Relaxed structures: Hf5NbRu4

Films of Hf5NbRu4 were cut with (110) or (101) faces. Each has the bulk's composition, and bare surfaces. Indices refer to the conventional cell of the ordered crystal (P4/mmm). On the cubic axes of the simpler crystal in which Nb and Ru aren't told apart, (110) is of the type {110} and (101) is of the type {510}. The in-plane lattice was held at the bulk's, and all atoms relaxed.

Hf5NbRu4 (P4/mmm), relaxed in PBEsol:
{"group": "P4/mmm", "cell": {"a": 3.212, "c": 16.543}, "sites": [["Hf", "1a", 0, 0, 0], ["Hf", "2g", 0, 0, 0.1944], ["Hf", "2g", 0, 0, 0.3881], ["Nb", "1d", 0.5, 0.5, 0.5], ["Ru", "2h", 0.5, 0.5, 0.097], ["Ru", "2h", 0.5, 0.5, 0.2907]]}

Hf5NbRu4 (P4/mmm), relaxed in r2SCAN+rVV10:
{"group": "P4/mmm", "cell": {"a": 3.223, "c": 16.638}, "sites": [["Hf", "1a", 0, 0, 0], ["Hf", "2g", 0, 0, 0.194], ["Hf", "2g", 0, 0, 0.3871], ["Nb", "1d", 0.5, 0.5, 0.5], ["Ru", "2h", 0.5, 0.5, 0.0966], ["Ru", "2h", 0.5, 0.5, 0.2898]]}

The (110) surface of Hf5NbRu4 (P4/mmm), 9.1 Å film, relaxed in r2SCAN:
40
Lattice="16.6965 0 0 0 4.5729 0 0 0 19.8135" pbc="T T F"
Hf 0 2.286 6.48
Hf 3.183 2.286 6.471
Hf 6.314 2.286 6.476
Hf 10.383 2.286 6.476
Hf 13.513 2.286 6.471
Ru 1.616 0 6.64
Ru 4.865 0 6.638
Ru 11.832 0 6.638
Ru 15.08 0 6.64
Nb 8.348 0 6.713
Nb 8.348 2.286 8.606
Hf 0 0 8.747
Hf 3.214 0 8.748
Hf 13.482 0 8.748
Ru 4.851 2.286 8.749
Ru 11.845 2.286 8.749
Hf 6.449 0 8.771
Hf 10.247 0 8.771
Ru 1.617 2.286 8.761
Ru 15.079 2.286 8.761
Hf 6.449 2.286 11.042
Hf 10.247 2.286 11.042
Ru 1.617 0 11.052
Ru 4.851 0 11.065
Ru 11.845 0 11.065
Ru 15.079 0 11.052
Hf 0 2.286 11.067
Hf 3.214 2.286 11.066
Hf 13.482 2.286 11.066
Nb 8.348 0 11.207
Nb 8.348 2.286 13.1
Ru 1.616 2.286 13.173
Ru 4.865 2.286 13.176
Ru 11.832 2.286 13.176
Ru 15.08 2.286 13.173
Hf 0 0 13.334
Hf 3.183 0 13.342
Hf 6.314 0 13.338
Hf 10.383 0 13.338
Hf 13.513 0 13.342

The (110) surface of Hf5NbRu4 (P4/mmm), 9.1 Å film, relaxed in PBEsol:
40
Lattice="16.542 0 0 0 4.5424 0 0 0 19.8135" pbc="T T F"
Hf 0 2.271 6.497
Hf 3.164 2.271 6.488
Hf 6.283 2.271 6.491
Hf 10.259 2.271 6.491
Hf 13.378 2.271 6.488
Ru 1.606 0 6.659
Ru 4.831 0 6.659
Nb 8.271 0 6.737
Ru 11.711 0 6.659
Ru 14.936 0 6.659
Nb 8.271 2.271 8.611
Hf 0 0 8.756
Hf 3.193 0 8.756
Hf 6.405 0 8.783
Hf 10.137 0 8.783
Hf 13.349 0 8.756
Ru 1.607 2.271 8.765
Ru 4.822 2.271 8.754
Ru 11.72 2.271 8.754
Ru 14.935 2.271 8.765
Ru 1.607 0 11.048
Ru 14.935 0 11.048
Hf 6.405 2.271 11.03
Hf 10.137 2.271 11.03
Ru 4.822 0 11.06
Ru 11.72 0 11.06
Hf 0 2.271 11.058
Hf 3.193 2.271 11.057
Hf 13.349 2.271 11.057
Nb 8.271 0 11.202
Nb 8.271 2.271 13.076
Ru 1.606 2.271 13.155
Ru 4.831 2.271 13.155
Ru 11.711 2.271 13.155
Ru 14.936 2.271 13.155
Hf 0 0 13.317
Hf 3.164 0 13.326
Hf 6.283 0 13.323
Hf 10.259 0 13.323
Hf 13.378 0 13.326

The (110) surface of Hf5NbRu4 (P4/mmm), 9.1 Å film, relaxed in r2SCAN+rVV10:
40
Lattice="16.6366 0 0 0 4.5588 0 0 0 19.8135" pbc="T T F"
Hf 0 2.279 6.482
Hf 3.175 2.279 6.475
Hf 6.3 2.279 6.477
Hf 10.337 2.279 6.477
Hf 13.461 2.279 6.475
Ru 1.611 0 6.647
Ru 4.85 0 6.644
Ru 11.787 0 6.644
Ru 15.026 0 6.647
Nb 8.318 0 6.717
Nb 8.318 2.279 8.614
Hf 0 0 8.752
Hf 3.204 0 8.753
Hf 6.428 0 8.775
Hf 10.209 0 8.775
Hf 13.433 0 8.753
Ru 1.612 2.279 8.765
Ru 4.836 2.279 8.753
Ru 11.801 2.279 8.753
Ru 15.025 2.279 8.765
Ru 1.612 0 11.049
Ru 15.025 0 11.049
Hf 6.428 2.279 11.038
Hf 10.209 2.279 11.038
Ru 4.836 0 11.061
Ru 11.801 0 11.061
Hf 0 2.279 11.062
Hf 3.204 2.279 11.061
Hf 13.433 2.279 11.061
Nb 8.318 0 11.2
Nb 8.318 2.279 13.096
Ru 1.611 2.279 13.166
Ru 4.85 2.279 13.17
Ru 11.787 2.279 13.17
Ru 15.026 2.279 13.166
Hf 0 0 13.331
Hf 3.175 0 13.339
Hf 6.3 0 13.336
Hf 10.337 0 13.336
Hf 13.461 0 13.339

The (101) surface of Hf5NbRu4 (P4/mmm), 12.6 Å film, relaxed in r2SCAN:
40
Lattice="17.0067 0 0 0 3.2335 0 0 0 25.0014" pbc="T T F"
Hf 10.03 0 6.525
Ru 1.211 1.617 6.726
Hf 13.129 0 7.283
Ru 4.639 1.617 7.378
Nb 7.954 1.617 7.594
Hf 16.459 0 7.671
Hf 2.634 0 8.26
Ru 11.3 1.617 8.371
Hf 5.786 0 8.998
Ru 14.431 1.617 8.962
Ru 0.624 1.617 9.626
Hf 9.356 0 9.657
Ru 3.833 1.617 10.274
Hf 12.566 0 10.367
Hf 15.763 0 10.889
Nb 7.238 1.617 11.051
Hf 1.932 0 11.464
Ru 10.711 1.617 11.573
Hf 5.047 0 12.141
Ru 13.883 1.617 12.208
Ru 0.035 1.617 12.793
Hf 8.871 0 12.86
Ru 3.207 1.617 13.428
Hf 11.985 0 13.537
Nb 6.68 1.617 13.95
Hf 15.162 0 14.113
Hf 1.352 0 14.635
Ru 10.084 1.617 14.727
Hf 4.561 0 15.344
Ru 13.294 1.617 15.376
Hf 8.132 0 16.004
Ru 16.493 1.617 16.04
Ru 2.618 1.617 16.63
Hf 11.283 0 16.741
Hf 14.465 0 17.331
Nb 5.964 1.617 17.407
Ru 9.279 1.617 17.624
Hf 0.789 0 17.719
Ru 12.706 1.617 18.276
Hf 3.888 0 18.477

The (101) surface of Hf5NbRu4 (P4/mmm), 12.6 Å film, relaxed in PBEsol:
40
Lattice="16.851 0 0 0 3.212 0 0 0 25.0014" pbc="T T F"
Hf 9.925 0 6.571
Ru 1.21 1.606 6.773
Hf 13.002 0 7.313
Ru 4.607 1.606 7.414
Nb 7.869 1.606 7.644
Hf 16.299 0 7.7
Hf 2.619 0 8.293
Ru 11.181 1.606 8.407
Hf 5.754 0 9.029
Ru 14.301 1.606 8.988
Ru 0.624 1.606 9.643
Hf 9.28 0 9.681
Ru 3.821 1.606 10.293
Hf 12.449 0 10.381
Hf 15.619 0 10.9
Nb 7.184 1.606 11.028
Hf 1.926 0 11.471
Ru 10.598 1.606 11.585
Hf 5.035 0 12.149
Ru 13.75 1.606 12.214
Ru 0.04 1.606 12.787
Hf 8.755 0 12.852
Ru 3.193 1.606 13.416
Hf 11.864 0 13.53
Nb 6.606 1.606 13.974
Hf 15.022 0 14.102
Hf 1.341 0 14.62
Ru 9.969 1.606 14.708
Hf 4.511 0 15.32
Ru 13.166 1.606 15.359
Hf 8.036 0 15.972
Ru 16.34 1.606 16.013
Ru 2.609 1.606 16.594
Hf 11.171 0 16.709
Hf 14.342 0 17.302
Nb 5.921 1.606 17.358
Ru 9.183 1.606 17.587
Hf 0.788 0 17.689
Ru 12.58 1.606 18.229
Hf 3.865 0 18.43

The (101) surface of Hf5NbRu4 (P4/mmm), 12.6 Å film, relaxed in r2SCAN+rVV10:
40
Lattice="16.946 0 0 0 3.2236 0 0 0 25.0014" pbc="T T F"
Hf 9.993 0 6.535
Ru 1.215 1.612 6.741
Hf 13.085 0 7.29
Ru 4.63 1.612 7.388
Nb 7.913 1.612 7.604
Hf 16.4 0 7.682
Hf 2.627 0 8.276
Ru 11.258 1.612 8.383
Hf 5.769 0 9.012
Ru 14.384 1.612 8.974
Ru 0.626 1.612 9.635
Hf 9.324 0 9.663
Ru 3.824 1.612 10.283
Hf 12.522 0 10.369
Hf 15.708 0 10.893
Nb 7.214 1.612 11.047
Hf 1.928 0 11.471
Ru 10.67 1.612 11.575
Hf 5.035 0 12.145
Ru 13.832 1.612 12.208
Ru 0.036 1.612 12.793
Hf 8.833 0 12.856
Ru 3.198 1.612 13.427
Hf 11.94 0 13.53
Nb 6.654 1.612 13.954
Hf 15.106 0 14.108
Hf 1.346 0 14.632
Ru 10.044 1.612 14.718
Hf 4.544 0 15.338
Ru 13.242 1.612 15.367
Hf 8.099 0 15.989
Ru 16.43 1.612 16.027
Ru 2.61 1.612 16.619
Hf 11.24 0 16.725
Hf 14.414 0 17.319
Nb 5.955 1.612 17.398
Ru 9.238 1.612 17.614
Hf 0.783 0 17.711
Ru 12.653 1.612 18.261
Hf 3.874 0 18.466
